Relaxed structures: Mg2Ga2S5

In Mg2Ga2S5, every Mg atom was replaced by Ca, Zn or Cd. Each began in the structure of Mg2Ga2S5, and the atoms and the lattice relaxed within its symmetry.

Mg2Ga2S5 (P-3m1), relaxed in optB88-vdW (VASP):
{"group": "P-3m1", "cell": {"a": 3.72, "c": 15.264}, "sites": [["Ga", "2d", "1/3", "2/3", 0.6692], ["Mg", "2d", "1/3", "2/3", 0.0993], ["S", "1a", 0, 0, 0], ["S", "2d", "1/3", "2/3", 0.3973], ["S", "2d", "1/3", "2/3", 0.8137]]}

Mg2Ga2S5 (P-3m1), relaxed in LDA (SIESTA):
{"group": "P-3m1", "cell": {"a": 3.67, "c": 14.984}, "sites": [["Ga", "2d", "1/3", "2/3", 0.6661], ["Mg", "2d", "1/3", "2/3", 0.1001], ["S", "1a", 0, 0, 0], ["S", "2d", "1/3", "2/3", 0.4019], ["S", "2d", "1/3", "2/3", 0.8121]]}

Ca2Ga2S5 (P-3m1), relaxed in rVV10 (our DFT code):
{"group": "P-3m1", "cell": {"a": 3.893, "c": 15.898}, "sites": [["Ca", "2d", "1/3", "2/3", 0.1065], ["Ga", "2d", "1/3", "2/3", 0.6556], ["S", "1a", 0, 0, 0], ["S", "2d", "1/3", "2/3", 0.4044], ["S", "2d", "1/3", "2/3", 0.7946]]}

Ca2Ga2S5 (P-3m1), relaxed in r2SCAN+D3(BJ) (our DFT code):
{"group": "P-3m1", "cell": {"a": 3.834, "c": 15.831}, "sites": [["Ca", "2d", "1/3", "2/3", 0.1067], ["Ga", "2d", "1/3", "2/3", 0.6561], ["S", "1a", 0, 0, 0], ["S", "2d", "1/3", "2/3", 0.4021], ["S", "2d", "1/3", "2/3", 0.7933]]}

Ca2Ga2S5 (P-3m1), relaxed in optB88-vdW (VASP):
{"group": "P-3m1", "cell": {"a": 3.867, "c": 15.886}, "sites": [["Ca", "2d", "1/3", "2/3", 0.106], ["Ga", "2d", "1/3", "2/3", 0.6569], ["S", "1a", 0, 0, 0], ["S", "2d", "1/3", "2/3", 0.4031], ["S", "2d", "1/3", "2/3", 0.7953]]}

Ca2Ga2S5 (P-3m1), relaxed in BEEF-vdW (VASP):
{"group": "P-3m1", "cell": {"a": 3.904, "c": 16.406}, "sites": [["Ca", "2d", "1/3", "2/3", 0.104], ["Ga", "2d", "1/3", "2/3", 0.6652], ["S", "1a", 0, 0, 0], ["S", "2d", "1/3", "2/3", 0.3926], ["S", "2d", "1/3", "2/3", 0.7995]]}

Zn2Ga2S5 (P-3m1), relaxed in HSE06+D3 (VASP):
{"group": "P-3m1", "cell": {"a": 3.65, "c": 15.126}, "sites": [["Ga", "2d", "1/3", "2/3", 0.6753], ["S", "1a", 0, 0, 0], ["S", "2d", "1/3", "2/3", 0.3911], ["S", "2d", "1/3", "2/3", 0.8198], ["Zn", "2d", "1/3", "2/3", 0.0975]]}

Zn2Ga2S5 (P-3m1), relaxed in rVV10 (our DFT code):
{"group": "P-3m1", "cell": {"a": 3.714, "c": 15.145}, "sites": [["Ga", "2d", "1/3", "2/3", 0.6703], ["S", "1a", 0, 0, 0], ["S", "2d", "1/3", "2/3", 0.3978], ["S", "2d", "1/3", "2/3", 0.8174], ["Zn", "2d", "1/3", "2/3", 0.0998]]}

Zn2Ga2S5 (P-3m1), relaxed in r2SCAN+D3(BJ) (our DFT code):
{"group": "P-3m1", "cell": {"a": 3.639, "c": 15.015}, "sites": [["Ga", "2d", "1/3", "2/3", 0.6731], ["S", "1a", 0, 0, 0], ["S", "2d", "1/3", "2/3", 0.3942], ["S", "2d", "1/3", "2/3", 0.8187], ["Zn", "2d", "1/3", "2/3", 0.098]]}

Zn2Ga2S5 (P-3m1), relaxed in optB88-vdW (VASP):
{"group": "P-3m1", "cell": {"a": 3.688, "c": 15.118}, "sites": [["Ga", "2d", "1/3", "2/3", 0.6715], ["S", "1a", 0, 0, 0], ["S", "2d", "1/3", "2/3", 0.3967], ["S", "2d", "1/3", "2/3", 0.8181], ["Zn", "2d", "1/3", "2/3", 0.099]]}

Zn2Ga2S5 (P-3m1), relaxed in BEEF-vdW (VASP):
{"group": "P-3m1", "cell": {"a": 3.713, "c": 15.491}, "sites": [["Ga", "2d", "1/3", "2/3", 0.6778], ["S", "1a", 0, 0, 0], ["S", "2d", "1/3", "2/3", 0.3881], ["S", "2d", "1/3", "2/3", 0.8212], ["Zn", "2d", "1/3", "2/3", 0.0973]]}

Cd2Ga2S5 (P-3m1), relaxed in rVV10 (our DFT code):
{"group": "P-3m1", "cell": {"a": 3.843, "c": 15.604}, "sites": [["Cd", "2d", "1/3", "2/3", 0.1045], ["Ga", "2d", "1/3", "2/3", 0.6599], ["S", "1a", 0, 0, 0], ["S", "2d", "1/3", "2/3", 0.4025], ["S", "2d", "1/3", "2/3", 0.8023]]}

Cd2Ga2S5 (P-3m1), relaxed in r2SCAN+D3(BJ) (our DFT code):
{"group": "P-3m1", "cell": {"a": 3.769, "c": 15.495}, "sites": [["Cd", "2d", "1/3", "2/3", 0.1033], ["Ga", "2d", "1/3", "2/3", 0.6623], ["S", "1a", 0, 0, 0], ["S", "2d", "1/3", "2/3", 0.3989], ["S", "2d", "1/3", "2/3", 0.8031]]}

Cd2Ga2S5 (P-3m1), relaxed in optB88-vdW (VASP):
{"group": "P-3m1", "cell": {"a": 3.819, "c": 15.583}, "sites": [["Cd", "2d", "1/3", "2/3", 0.104], ["Ga", "2d", "1/3", "2/3", 0.6608], ["S", "1a", 0, 0, 0], ["S", "2d", "1/3", "2/3", 0.4016], ["S", "2d", "1/3", "2/3", 0.8026]]}

Cd2Ga2S5 (P-3m1), relaxed in BEEF-vdW (VASP):
{"group": "P-3m1", "cell": {"a": 3.846, "c": 16.054}, "sites": [["Cd", "2d", "1/3", "2/3", 0.1019], ["Ga", "2d", "1/3", "2/3", 0.6687], ["S", "1a", 0, 0, 0], ["S", "2d", "1/3", "2/3", 0.3916], ["S", "2d", "1/3", "2/3", 0.8066]]}

Cd2Ga2S5 (P-3m1), relaxed in LDA (SIESTA):
{"group": "P-3m1", "cell": {"a": 3.746, "c": 15.181}, "sites": [["Cd", "2d", "1/3", "2/3", 0.104], ["Ga", "2d", "1/3", "2/3", 0.6596], ["S", "1a", 0, 0, 0], ["S", "2d", "1/3", "2/3", 0.4053], ["S", "2d", "1/3", "2/3", 0.8042]]}

Cd2Ga2S5 (P-3m1), held on the lattice of Mg2Ga2S5, relaxed in HSE06+D3 (VASP):
{"group": "P-3m1", "cell": {"a": 3.686, "c": 15.333}, "sites": [["Cd", "2d", "1/3", "2/3", 0.105], ["Ga", "2d", "1/3", "2/3", 0.658], ["S", "1a", 0, 0, 0], ["S", "2d", "1/3", "2/3", 0.405], ["S", "2d", "1/3", "2/3", 0.7992]]}

Cd2Ga2S5 (P-3m1), held on the lattice of Mg2Ga2S5, relaxed in rVV10 (our DFT code):
{"group": "P-3m1", "cell": {"a": 3.745, "c": 15.279}, "sites": [["Cd", "2d", "1/3", "2/3", 0.1061], ["Ga", "2d", "1/3", "2/3", 0.6541], ["S", "1a", 0, 0, 0], ["S", "2d", "1/3", "2/3", 0.4103], ["S", "2d", "1/3", "2/3", 0.7979]]}

Cd2Ga2S5 (P-3m1), held on the lattice of Mg2Ga2S5, relaxed in r2SCAN+D3(BJ) (our DFT code):
{"group": "P-3m1", "cell": {"a": 3.683, "c": 15.193}, "sites": [["Cd", "2d", "1/3", "2/3", 0.1052], ["Ga", "2d", "1/3", "2/3", 0.6561], ["S", "1a", 0, 0, 0], ["S", "2d", "1/3", "2/3", 0.4073], ["S", "2d", "1/3", "2/3", 0.7984]]}

Cd2Ga2S5 (P-3m1), held on the lattice of Mg2Ga2S5, relaxed in optB88-vdW (VASP):
{"group": "P-3m1", "cell": {"a": 3.72, "c": 15.265}, "sites": [["Cd", "2d", "1/3", "2/3", 0.1058], ["Ga", "2d", "1/3", "2/3", 0.6547], ["S", "1a", 0, 0, 0], ["S", "2d", "1/3", "2/3", 0.4099], ["S", "2d", "1/3", "2/3", 0.7979]]}

Cd2Ga2S5 (P-3m1), held on the lattice of Mg2Ga2S5, relaxed in BEEF-vdW (VASP):
{"group": "P-3m1", "cell": {"a": 3.743, "c": 15.704}, "sites": [["Cd", "2d", "1/3", "2/3", 0.1047], ["Ga", "2d", "1/3", "2/3", 0.6599], ["S", "1a", 0, 0, 0], ["S", "2d", "1/3", "2/3", 0.4031], ["S", "2d", "1/3", "2/3", 0.7999]]}
